Tetragonal Cu2ZnZrSe4 from first principles

Cu2ZnZrSe4 was derived from Cu2ZnSnSe4 (I-4) by replacing Sn by Zr.

r2SCAN: meta-GGA DFT (our DFT code), gave the structure
HSE06: hybrid DFT (our DFT code), relaxed for itself
PBEsol: plane-wave DFT (our DFT code), relaxed for itself
PET-OMAD-S: machine-learned potential, relaxed for itself

Computing times, on virtual CPUs of a shared AMD EPYC server
Method | k-points | One run
r2SCAN (our DFT code) | 10×10×10 | 3.1 min on 2 CPUs
r2SCAN (VASP) | 10×10×10 | not given
PBEsol (our DFT code) | 10×10×10 | 3.1 min on 2 CPUs
HSE06 (our DFT code) | 10×10×10 | 1.9 min on 16 CPUs
PET-OMAD-S | n/a | under 1 s on 1 CPU
One run is the wall time to compute the 8-atom cell from scratch, at fixed geometry with those k-points, plus any analysis of its bands, orbitals and charges, which differs between methods.

The crystal is tetragonal (I-4). Its primitive cell in fractional coordinates:
a, b, c = 6.998, 6.998, 6.998 Å; α, β, γ = 132.14°, 132.14°, 70.01°
Cu 0 0 0
Cu 0.25 0.75 0.5
Zn 0.5 0.5 0
Se 0.8838 0.379 0.0206
Se 0.621 0.6416 0.5048
Se 0.3584 0.8632 0.9794
Se 0.1368 0.1162 0.4952
Zr 0.75 0.25 0.5

Zr has 4 Se at 2.56 Å; Zn has 4 Se at 2.46 Å; Cu has 4 Se at 2.43 Å.

Property | r2SCAN | HSE06 | PBEsol | PET-OMAD-S
Band gap (eV) | 1.07 | 1.86 | 0.82 | n/a
Formation energy (eV/atom) | −0.767 | −0.809 | −0.588 | −0.593
Volume per atom (Å³) | 23.10 | 23.59 | 22.48 | 22.48
Bulk modulus (GPa) | n/a | n/a | 70 | 67
Harmonic-mean electron mass (m_e) | 0.590 | 0.560 | 0.558 | n/a
Harmonic-mean hole mass (m_e) | n/a | 0.71 | 0.62 | n/a
Shear modulus (GPa) | n/a | n/a | 13 | 15
Debye temperature from elasticity (K) | n/a | n/a | 184 | 196
Highest TO phonon at Γ (cm⁻¹) | n/a | n/a | 261 | 261

In r2SCAN the gap is indirect; the valence edge is mainly Se p and Cu d; the conduction edge is mainly Zr d.

At 0 K, PBEsol finds no imaginary vibration at the zone centre.